Relaxed structures: TiPtGe

Biaxial strain was applied to TiPtGe in the (001) plane. Positive strain is tensile. The atoms and the rest of the lattice relaxed, so that the only stress is the imposed one.

TiPtGe (P4/nmm), relaxed in rMS-RPBEl (VASP):
{"group": "P4/nmm", "origin": 2, "cell": {"a": 4.386, "c": 5.739}, "sites": [["Ge", "2b", 0.25, 0.75, 0.5], ["Pt", "2c", 0.25, 0.25, 0.2293], ["Ti", "2a", 0.25, 0.75, 0]]}

TiPtGe (P4/nmm), +0.75% biaxial strain in the (001) plane, relaxed in r2SCAN (VASP):
{"group": "P4/nmm", "origin": 2, "cell": {"a": 4.438, "c": 5.677}, "sites": [["Ge", "2b", 0.25, 0.75, 0.5], ["Pt", "2c", 0.25, 0.25, 0.2266], ["Ti", "2a", 0.25, 0.75, 0]]}

TiPtGe (P4/nmm), +0.75% biaxial strain in the (001) plane, relaxed in PBEsol (VASP):
{"group": "P4/nmm", "origin": 2, "cell": {"a": 4.413, "c": 5.64}, "sites": [["Ge", "2b", 0.25, 0.75, 0.5], ["Pt", "2c", 0.25, 0.25, 0.2267], ["Ti", "2a", 0.25, 0.75, 0]]}

TiPtGe (P4/nmm), +0.75% biaxial strain in the (001) plane, relaxed in rMS-RPBEl (VASP):
{"group": "P4/nmm", "origin": 2, "cell": {"a": 4.419, "c": 5.697}, "sites": [["Ge", "2b", 0.25, 0.75, 0.5], ["Pt", "2c", 0.25, 0.25, 0.2289], ["Ti", "2a", 0.25, 0.75, 0]]}

TiPtGe (P4/nmm), +1.5% biaxial strain in the (001) plane, relaxed in r2SCAN (VASP):
{"group": "P4/nmm", "origin": 2, "cell": {"a": 4.471, "c": 5.635}, "sites": [["Ge", "2b", 0.25, 0.75, 0.5], ["Pt", "2c", 0.25, 0.25, 0.2261], ["Ti", "2a", 0.25, 0.75, 0]]}

TiPtGe (P4/nmm), +1.5% biaxial strain in the (001) plane, relaxed in PBEsol (VASP):
{"group": "P4/nmm", "origin": 2, "cell": {"a": 4.445, "c": 5.597}, "sites": [["Ge", "2b", 0.25, 0.75, 0.5], ["Pt", "2c", 0.25, 0.25, 0.2262], ["Ti", "2a", 0.25, 0.75, 0]]}

TiPtGe (P4/nmm), +1.5% biaxial strain in the (001) plane, relaxed in rMS-RPBEl (VASP):
{"group": "P4/nmm", "origin": 2, "cell": {"a": 4.452, "c": 5.655}, "sites": [["Ge", "2b", 0.25, 0.75, 0.5], ["Pt", "2c", 0.25, 0.25, 0.2285], ["Ti", "2a", 0.25, 0.75, 0]]}

TiPtGe (P4/nmm), +2.25% biaxial strain in the (001) plane, relaxed in r2SCAN (VASP):
{"group": "P4/nmm", "origin": 2, "cell": {"a": 4.504, "c": 5.595}, "sites": [["Ge", "2b", 0.25, 0.75, 0.5], ["Pt", "2c", 0.25, 0.25, 0.2256], ["Ti", "2a", 0.25, 0.75, 0]]}

TiPtGe (P4/nmm), +2.25% biaxial strain in the (001) plane, relaxed in PBEsol (VASP):
{"group": "P4/nmm", "origin": 2, "cell": {"a": 4.478, "c": 5.555}, "sites": [["Ge", "2b", 0.25, 0.75, 0.5], ["Pt", "2c", 0.25, 0.25, 0.2257], ["Ti", "2a", 0.25, 0.75, 0]]}

TiPtGe (P4/nmm), +2.25% biaxial strain in the (001) plane, relaxed in rMS-RPBEl (VASP):
{"group": "P4/nmm", "origin": 2, "cell": {"a": 4.484, "c": 5.621}, "sites": [["Ge", "2b", 0.25, 0.75, 0.5], ["Pt", "2c", 0.25, 0.25, 0.228], ["Ti", "2a", 0.25, 0.75, 0]]}

TiPtGe (P4/nmm), +2.25% biaxial strain in the (001) plane, other dimensions held, relaxed in r2SCAN (VASP):
{"group": "P4/nmm", "origin": 2, "cell": {"a": 4.504, "c": 5.719}, "sites": [["Ge", "2b", 0.25, 0.75, 0.5], ["Pt", "2c", 0.25, 0.25, 0.2238], ["Ti", "2a", 0.25, 0.75, 0]]}

TiPtGe (P4/nmm), +2.25% biaxial strain in the (001) plane, other dimensions held, relaxed in PBEsol (VASP):
{"group": "P4/nmm", "origin": 2, "cell": {"a": 4.478, "c": 5.684}, "sites": [["Ge", "2b", 0.25, 0.75, 0.5], ["Pt", "2c", 0.25, 0.25, 0.224], ["Ti", "2a", 0.25, 0.75, 0]]}

TiPtGe (P4/nmm), +2.25% biaxial strain in the (001) plane, other dimensions held, relaxed in rMS-RPBEl (VASP):
{"group": "P4/nmm", "origin": 2, "cell": {"a": 4.484, "c": 5.739}, "sites": [["Ge", "2b", 0.25, 0.75, 0.5], ["Pt", "2c", 0.25, 0.25, 0.2265], ["Ti", "2a", 0.25, 0.75, 0]]}
